Relaxed structures: AgAlO2

In AgAlO2, one Al atom in 8 was replaced by Ga, In or Pb. All runs used one cell of 32 atoms, in which the atoms and the lattice relaxed.

AgAlO2 (P63/mmc), relaxed in N12 (VASP):
{"group": "P6_3/mmc", "cell": {"a": 2.865, "c": 12.172}, "sites": [["Ag", "2d", "1/3", "2/3", 0.75], ["Al", "2a", 0, 0, 0], ["O", "4f", "1/3", "2/3", 0.5777]]}

AgAlO2 (P63/mmc), relaxed in HSE12 (VASP):
{"group": "P6_3/mmc", "cell": {"a": 2.879, "c": 12.186}, "sites": [["Ag", "2d", "1/3", "2/3", 0.75], ["Al", "2a", 0, 0, 0], ["O", "4f", "1/3", "2/3", 0.578]]}

Ga substituting for Al in AgAlO2 (P63/mmc), 1 in 8, relaxed in r2SCAN (VASP):
{"group": "P-3m1", "cell": {"a": 5.788, "c": 12.274}, "sites": [["Ag", "2d", "1/3", "2/3", 0.7497], ["Ag", "6i", 0.167, 0.334, 0.2508], ["Al", "1b", 0, 0, 0.5], ["Al", "3e", 0, 0.5, 0], ["Al", "3f", 0, 0.5, 0.5], ["Ga", "1a", 0, 0, 0], ["O", "2d", "1/3", "2/3", 0.5776], ["O", "2d", "1/3", "2/3", 0.9215], ["O", "6i", 0.1666, 0.3333, 0.4226], ["O", "6i", 0.1717, 0.3434, 0.0792]]}

Ga substituting for Al in AgAlO2 (P63/mmc), 1 in 8, relaxed in PBEsol (VASP):
{"group": "P-3m1", "cell": {"a": 5.791, "c": 12.202}, "sites": [["Ag", "2d", "1/3", "2/3", 0.7497], ["Ag", "6i", 0.167, 0.334, 0.2509], ["Al", "1b", 0, 0, 0.5], ["Al", "3e", 0, 0.5, 0], ["Al", "3f", 0, 0.5, 0.5], ["Ga", "1a", 0, 0, 0], ["O", "2d", "1/3", "2/3", 0.5783], ["O", "2d", "1/3", "2/3", 0.9208], ["O", "6i", 0.1666, 0.3333, 0.4219], ["O", "6i", 0.1716, 0.3431, 0.08]]}

Ga substituting for Al in AgAlO2 (P63/mmc), 1 in 8, relaxed in N12 (VASP):
{"group": "P-3m1", "cell": {"a": 5.761, "c": 12.191}, "sites": [["Ag", "2d", "1/3", "2/3", 0.7497], ["Ag", "6i", 0.167, 0.3341, 0.2507], ["Al", "1b", 0, 0, 0.5], ["Al", "3e", 0, 0.5, 0], ["Al", "3f", 0, 0.5, 0.5], ["Ga", "1a", 0, 0, 0], ["O", "2d", "1/3", "2/3", 0.5774], ["O", "2d", "1/3", "2/3", 0.9216], ["O", "6i", 0.1666, 0.3333, 0.4228], ["O", "6i", 0.1719, 0.3438, 0.0789]]}

Ga substituting for Al in AgAlO2 (P63/mmc), 1 in 8, relaxed in HSE06 (VASP):
{"group": "P-3m1", "cell": {"a": 5.806, "c": 12.237}, "sites": [["Ag", "2d", "1/3", "2/3", 0.7497], ["Ag", "6i", 0.1671, 0.3341, 0.2509], ["Al", "1b", 0, 0, 0.5], ["Al", "3e", 0, 0.5, 0], ["Al", "3f", 0, 0.5, 0.5], ["Ga", "1a", 0, 0, 0], ["O", "2d", "1/3", "2/3", 0.5778], ["O", "2d", "1/3", "2/3", 0.9212], ["O", "6i", 0.1666, 0.3333, 0.4225], ["O", "6i", 0.1714, 0.3429, 0.0793]]}

Ga substituting for Al in AgAlO2 (P63/mmc), 1 in 8, relaxed in HSE12 (VASP):
{"group": "P-3m1", "cell": {"a": 5.787, "c": 12.206}, "sites": [["Ag", "2d", "1/3", "2/3", 0.7496], ["Ag", "6i", 0.1671, 0.3341, 0.2509], ["Al", "1b", 0, 0, 0.5], ["Al", "3e", 0, 0.5, 0], ["Al", "3f", 0, 0.5, 0.5], ["Ga", "1a", 0, 0, 0], ["O", "2d", "1/3", "2/3", 0.5777], ["O", "2d", "1/3", "2/3", 0.9212], ["O", "6i", 0.1666, 0.3333, 0.4225], ["O", "6i", 0.1715, 0.3429, 0.0793]]}

In substituting for Al in AgAlO2 (P63/mmc), 1 in 8, relaxed in r2SCAN (VASP):
{"group": "P-3m1", "cell": {"a": 5.869, "c": 12.293}, "sites": [["Ag", "2d", "1/3", "2/3", 0.7488], ["Ag", "6i", 0.168, 0.3361, 0.2524], ["Al", "1b", 0, 0, 0.5], ["Al", "3e", 0, 0.5, 0], ["Al", "3f", 0, 0.5, 0.5], ["In", "1a", 0, 0, 0], ["O", "2d", "1/3", "2/3", 0.5768], ["O", "2d", "1/3", "2/3", 0.92], ["O", "6i", 0.1665, 0.3331, 0.4237], ["O", "6i", 0.1815, 0.3631, 0.0816]]}

In substituting for Al in AgAlO2 (P63/mmc), 1 in 8, relaxed in PBEsol (VASP):
{"group": "P-3m1", "cell": {"a": 5.871, "c": 12.22}, "sites": [["Ag", "2d", "1/3", "2/3", 0.7488], ["Ag", "6i", 0.1681, 0.3363, 0.2525], ["Al", "1b", 0, 0, 0.5], ["Al", "3e", 0, 0.5, 0], ["Al", "3f", 0, 0.5, 0.5], ["In", "1a", 0, 0, 0], ["O", "2d", "1/3", "2/3", 0.5775], ["O", "2d", "1/3", "2/3", 0.9194], ["O", "6i", 0.1665, 0.3331, 0.423], ["O", "6i", 0.1815, 0.363, 0.0825]]}

In substituting for Al in AgAlO2 (P63/mmc), 1 in 8, relaxed in N12 (VASP):
{"group": "P-3m1", "cell": {"a": 5.844, "c": 12.208}, "sites": [["Ag", "2d", "1/3", "2/3", 0.749], ["Ag", "6i", 0.1681, 0.3362, 0.2519], ["Al", "1b", 0, 0, 0.5], ["Al", "3e", 0, 0.5, 0], ["Al", "3f", 0, 0.5, 0.5], ["In", "1a", 0, 0, 0], ["O", "2d", "1/3", "2/3", 0.5767], ["O", "2d", "1/3", "2/3", 0.92], ["O", "6i", 0.1666, 0.3331, 0.4239], ["O", "6i", 0.1817, 0.3635, 0.0809]]}

In substituting for Al in AgAlO2 (P63/mmc), 1 in 8, relaxed in HSE06 (VASP):
{"group": "P-3m1", "cell": {"a": 5.888, "c": 12.259}, "sites": [["Ag", "2d", "1/3", "2/3", 0.7487], ["Ag", "6i", 0.1682, 0.3364, 0.2523], ["Al", "1b", 0, 0, 0.5], ["Al", "3e", 0, 0.5, 0], ["Al", "3f", 0, 0.5, 0.5], ["In", "1a", 0, 0, 0], ["O", "2d", "1/3", "2/3", 0.5769], ["O", "2d", "1/3", "2/3", 0.9196], ["O", "6i", 0.1666, 0.3331, 0.4235], ["O", "6i", 0.1811, 0.3622, 0.0815]]}

In substituting for Al in AgAlO2 (P63/mmc), 1 in 8, relaxed in HSE12 (VASP):
{"group": "P-3m1", "cell": {"a": 5.868, "c": 12.227}, "sites": [["Ag", "2d", "1/3", "2/3", 0.7487], ["Ag", "6i", 0.1682, 0.3364, 0.2523], ["Al", "1b", 0, 0, 0.5], ["Al", "3e", 0, 0.5, 0], ["Al", "3f", 0, 0.5, 0.5], ["In", "1a", 0, 0, 0], ["O", "2d", "1/3", "2/3", 0.5769], ["O", "2d", "1/3", "2/3", 0.9196], ["O", "6i", 0.1666, 0.3331, 0.4235], ["O", "6i", 0.1811, 0.3623, 0.0815]]}

Pb substituting for Al in AgAlO2 (P63/mmc), 1 in 8, relaxed in r2SCAN (VASP):
{"group": "P-3m1", "cell": {"a": 5.902, "c": 12.451}, "sites": [["Ag", "2d", "1/3", "2/3", 0.7482], ["Ag", "6i", 0.1689, 0.3377, 0.2551], ["Al", "1b", 0, 0, 0.5], ["Al", "3e", 0, 0.5, 0], ["Al", "3f", 0, 0.5, 0.5], ["O", "2d", "1/3", "2/3", 0.5762], ["O", "2d", "1/3", "2/3", 0.9211], ["O", "6i", 0.1666, 0.3333, 0.4252], ["O", "6i", 0.1849, 0.3699, 0.0826], ["Pb", "1a", 0, 0, 0]]}

Pb substituting for Al in AgAlO2 (P63/mmc), 1 in 8, relaxed in PBEsol (VASP):
{"group": "P-3m1", "cell": {"a": 5.909, "c": 12.349}, "sites": [["Ag", "2d", "1/3", "2/3", 0.7482], ["Ag", "6i", 0.1692, 0.3385, 0.2549], ["Al", "1b", 0, 0, 0.5], ["Al", "3e", 0, 0.5, 0], ["Al", "3f", 0, 0.5, 0.5], ["O", "2d", "1/3", "2/3", 0.577], ["O", "2d", "1/3", "2/3", 0.9202], ["O", "6i", 0.1666, 0.3331, 0.4243], ["O", "6i", 0.1855, 0.371, 0.0841], ["Pb", "1a", 0, 0, 0]]}

Pb substituting for Al in AgAlO2 (P63/mmc), 1 in 8, relaxed in N12 (VASP):
{"group": "P-3m1", "cell": {"a": 5.879, "c": 12.364}, "sites": [["Ag", "2d", "1/3", "2/3", 0.7484], ["Ag", "6i", 0.1688, 0.3376, 0.2556], ["Al", "1b", 0, 0, 0.5], ["Al", "3e", 0, 0.5, 0], ["Al", "3f", 0, 0.5, 0.5], ["O", "2d", "1/3", "2/3", 0.5762], ["O", "2d", "1/3", "2/3", 0.9212], ["O", "6i", 0.1667, 0.3335, 0.4258], ["O", "6i", 0.1853, 0.3706, 0.0825], ["Pb", "1a", 0, 0, 0]]}

Pb substituting for Al in AgAlO2 (P63/mmc), 1 in 8, relaxed in HSE06 (VASP):
{"group": "P-3m1", "cell": {"a": 5.924, "c": 12.406}, "sites": [["Ag", "2d", "1/3", "2/3", 0.7481], ["Ag", "6i", 0.1691, 0.3382, 0.2549], ["Al", "1b", 0, 0, 0.5], ["Al", "3e", 0, 0.5, 0], ["Al", "3f", 0, 0.5, 0.5], ["O", "2d", "1/3", "2/3", 0.5765], ["O", "2d", "1/3", "2/3", 0.9205], ["O", "6i", 0.1667, 0.3333, 0.4249], ["O", "6i", 0.1843, 0.3685, 0.0825], ["Pb", "1a", 0, 0, 0]]}
